Relaxed structures: Al7P3As4

One point defect at a time was put into Al7P3As4: As-on-Al antisite (site 1 of 7); Al vacancy (site 5 of 7); As vacancy (site 4 of 4). The perfect cell has 42 atoms. Its lattice was held, and the atoms relaxed.

A neutral As-on-Al antisite (site 1 of 7) in Al7P3As4 (R3m), 42-atom cell, relaxed in r2SCAN:
42
Lattice="5.9313 -3.4244 0 5.9313 3.4244 0 -1.9771 1.1415 22.6059" pbc="T T T"
As 0.004 -0.003 0.042
Al 3.955 -0.002 0.049
Al 7.91 0 0.049
P 3.949 0.003 2.419
P 7.903 0.003 2.419
P -0.008 0.004 2.614
Al 3.938 -2.274 3.207
Al 5.926 1.133 3.206
Al 1.981 1.151 3.206
As 3.938 -2.274 5.654
As 5.93 1.127 5.653
As 1.989 1.15 5.653
Al 5.929 -1.15 6.488
Al 1.966 -1.135 6.489
Al 3.961 2.289 6.488
As 1.971 -1.138 8.935
As 5.929 -1.145 8.935
As 3.956 2.287 8.935
Al -0.001 0.001 9.78
Al 3.952 0.002 9.768
Al 7.906 0.001 9.768
P 0.002 -0.001 12.144
P 3.955 0 12.136
P 7.909 -0.001 12.136
Al 3.955 -2.283 12.872
Al 1.979 1.141 12.879
Al 5.932 1.139 12.879
As 3.956 -2.284 15.317
As 1.979 1.141 15.328
As 5.933 1.14 15.328
Al 1.983 -1.145 16.16
Al 5.93 -1.145 16.162
Al 3.956 2.286 16.162
P 1.987 -1.147 18.529
P 5.93 -1.146 18.532
P 3.958 2.286 18.532
Al 0.01 -0.006 19.262
Al 3.957 0.003 19.266
Al 7.907 -0.004 19.266
As 0.092 -0.053 21.702
As 7.825 -0.05 21.71
As 3.955 0.098 21.71

A neutral As-on-Al antisite (site 1 of 7) in Al7P3As4 (R3m), 42-atom cell, relaxed in PBEsol:
42
Lattice="5.9247 -3.4207 0 5.9247 3.4207 0 -1.9749 1.1402 22.5746" pbc="T T T"
As 0.005 -0.003 0.049
Al 3.951 -0.002 0.052
Al 7.902 0 0.052
P 3.943 0.003 2.417
P 7.894 0.004 2.417
P -0.009 0.005 2.596
Al 3.932 -2.27 3.195
Al 5.919 1.131 3.194
Al 1.98 1.15 3.194
As 3.936 -2.272 5.64
As 1.988 1.148 5.638
As 5.925 1.125 5.638
Al 5.925 -1.15 6.477
Al 1.965 -1.135 6.479
Al 3.959 2.286 6.477
As 1.969 -1.137 8.922
As 5.922 -1.144 8.922
As 3.952 2.285 8.922
Al -0.001 0.001 9.771
Al 3.948 0.002 9.757
Al 7.897 0.001 9.757
P 0.003 -0.002 12.132
P 3.951 0 12.122
P 7.9 -0.001 12.122
Al 3.95 -2.281 12.852
Al 1.978 1.14 12.86
Al 5.926 1.138 12.86
As 3.95 -2.281 15.296
As 1.976 1.14 15.307
As 5.926 1.139 15.307
Al 1.98 -1.143 16.142
Al 5.922 -1.143 16.144
Al 3.951 2.284 16.144
P 1.982 -1.145 18.508
P 5.925 -1.144 18.511
P 3.953 2.282 18.511
Al 0.007 -0.004 19.234
Al 3.952 0 19.239
Al 7.901 -0.002 19.239
As 0.085 -0.049 21.674
As 7.824 -0.045 21.683
As 3.951 0.088 21.683

A neutral Al vacancy (site 5 of 7) in Al7P3As4 (R3m), 42-atom cell, spin-polarized, relaxed in r2SCAN:
41
Lattice="5.9313 -3.4244 0 5.9313 3.4244 0 -1.9771 1.1415 22.6059" pbc="T T T"
Al 0.002 -0.001 0.032
Al 3.956 -0.001 0.026
Al 7.91 -0.001 0.026
P 0.003 -0.002 2.41
P 3.957 -0.002 2.401
P 7.911 -0.002 2.401
Al 3.953 -2.282 3.164
Al 1.984 1.142 3.164
Al 5.934 1.135 3.164
As 3.951 -2.281 5.622
As 1.986 1.14 5.623
As 5.937 1.134 5.623
Al 5.935 -1.161 6.495
Al 1.969 -1.137 6.507
Al 3.973 2.29 6.495
As 5.931 -1.284 8.949
As 4.078 2.354 8.949
As 1.821 -1.052 8.957
Al 3.952 -0.011 9.736
Al 7.916 0.007 9.736
P 3.951 0 12.114
P 7.907 0.002 12.114
P -0.004 0.003 12.231
Al 3.935 -2.272 12.859
Al 5.929 1.124 12.854
Al 1.991 1.152 12.854
As 3.954 -2.283 15.331
As 1.974 1.142 15.327
As 5.93 1.144 15.327
Al 1.974 -1.14 16.181
Al 5.931 -1.142 16.181
Al 3.954 2.284 16.181
P 1.977 -1.141 18.56
P 5.932 -1.14 18.56
P 3.953 2.282 18.56
Al 0 0 19.317
Al 3.954 -0.001 19.318
Al 7.909 0 19.318
As 0.001 0 21.776
As 3.956 -0.002 21.777
As 7.911 0 21.777

A neutral Al vacancy (site 5 of 7) in Al7P3As4 (R3m), 42-atom cell, spin-polarized, relaxed in PBEsol:
41
Lattice="5.9247 -3.4207 0 5.9247 3.4207 0 -1.9749 1.1402 22.5746" pbc="T T T"
Al 0.001 -0.001 0.043
Al 3.95 0 0.032
Al 7.9 0 0.032
P 0.002 -0.001 2.427
P 3.951 -0.001 2.411
P 7.901 0 2.411
Al 3.945 -2.278 3.176
Al 1.982 1.143 3.176
Al 5.926 1.132 3.176
As 3.946 -2.278 5.639
As 1.985 1.143 5.64
As 5.928 1.13 5.64
Al 5.928 -1.162 6.53
Al 1.961 -1.132 6.528
Al 3.97 2.289 6.53
As 5.927 -1.37 8.99
As 1.772 -1.023 8.986
As 4.15 2.393 8.99
Al 3.949 -0.003 9.741
Al 7.902 0.003 9.741
P -0.005 0.003 12.017
P 3.947 0.001 12.111
P 7.897 0.002 12.111
Al 3.976 -2.296 12.801
Al 1.942 1.125 12.797
Al 5.921 1.176 12.797
As 3.952 -2.282 15.284
As 1.969 1.139 15.28
As 5.923 1.146 15.28
Al 1.971 -1.138 16.138
Al 5.924 -1.14 16.138
Al 3.949 2.281 16.138
P 1.976 -1.141 18.525
P 5.925 -1.138 18.525
P 3.948 2.279 18.525
Al -0.001 0.001 19.276
Al 3.949 -0.001 19.28
Al 7.9 0.001 19.28
As -0.001 0.001 21.744
As 3.95 -0.002 21.747
As 7.902 0.001 21.747

A neutral As vacancy (site 4 of 4) in Al7P3As4 (R3m), 42-atom cell, spin-polarized, relaxed in r2SCAN:
41
Lattice="5.9313 -3.4244 0 5.9313 3.4244 0 -1.9771 1.1415 22.6059" pbc="T T T"
Al 3.907 0.047 0.074
Al 11.798 0.018 0.074
Al 7.815 0.054 0.151
P 3.866 0.064 2.454
P 5.832 3.469 2.454
P 7.761 0.085 2.574
Al 3.874 -2.214 3.217
Al 1.877 1.176 3.217
Al 5.747 1.248 3.369
As 4.109 -2.229 5.644
As 2.008 0.98 5.644
Al 4.193 2.145 6.17
Al 6.169 -0.896 6.42
Al 7.814 1.954 6.42
As 4.056 2.224 8.715
As 6.011 -1.158 8.87
As 7.963 2.222 8.87
Al 8.011 -0.059 9.703
Al 4.023 -0.016 9.682
Al 5.98 3.373 9.682
P 0.033 -0.02 12.079
P 3.988 -0.019 12.079
P 7.966 -0.033 12.093
Al 5.97 1.119 12.841
Al 3.993 -2.3 12.859
Al 2.012 1.116 12.859
As 3.96 -2.283 15.333
As 1.98 1.137 15.333
As 5.936 1.139 15.322
Al 5.933 -1.141 16.198
Al 3.955 2.283 16.198
Al 7.908 2.281 16.198
P 1.952 -1.125 18.589
P 5.904 -1.128 18.589
P 3.922 2.301 18.595
Al 3.928 0.019 19.359
Al 7.868 0.023 19.365
Al 5.902 3.437 19.359
As -0.052 0.031 21.834
As 3.902 0.029 21.834
As 7.82 0.051 21.843

A neutral As vacancy (site 4 of 4) in Al7P3As4 (R3m), 42-atom cell, spin-polarized, relaxed in PBEsol:
41
Lattice="5.9247 -3.4207 0 5.9247 3.4207 0 -1.9749 1.1402 22.5746" pbc="T T T"
Al 3.976 0.019 0.122
Al 7.865 0.02 0.136
Al 5.921 3.388 0.122
P 3.973 0.026 2.514
P 7.85 0.029 2.535
P 5.914 3.387 2.514
Al 3.943 -2.272 3.219
Al 1.964 1.142 3.219
Al 5.901 1.154 3.446
As 3.992 -2.258 5.651
As 1.976 1.092 5.651
Al 5.987 -0.85 6.297
Al 7.68 2.081 6.297
Al 4.175 2.151 6.261
As 5.932 -1.105 8.779
As 3.979 2.264 8.756
As 7.873 2.257 8.779
Al -0.001 0.004 9.65
Al 3.945 -0.001 9.65
Al 7.913 -0.008 9.665
P -0.001 0.012 12.047
P 3.939 -0.005 12.047
P 7.91 -0.006 12.058
Al 3.95 -2.28 12.831
Al 1.975 1.139 12.831
Al 5.922 1.142 12.802
As 1.975 1.141 15.307
As 5.921 1.142 15.288
As 9.874 1.14 15.307
Al 5.924 -1.136 16.175
Al 3.951 2.28 16.186
Al 7.896 2.279 16.175
P 5.923 -1.138 18.567
P 3.947 2.282 18.584
P 7.897 2.281 18.567
Al 0.003 0.004 19.343
Al 3.948 -0.004 19.343
Al 7.891 0.005 19.344
As 0.016 0.011 21.823
As 3.948 -0.019 21.823
As 7.875 0.014 21.824
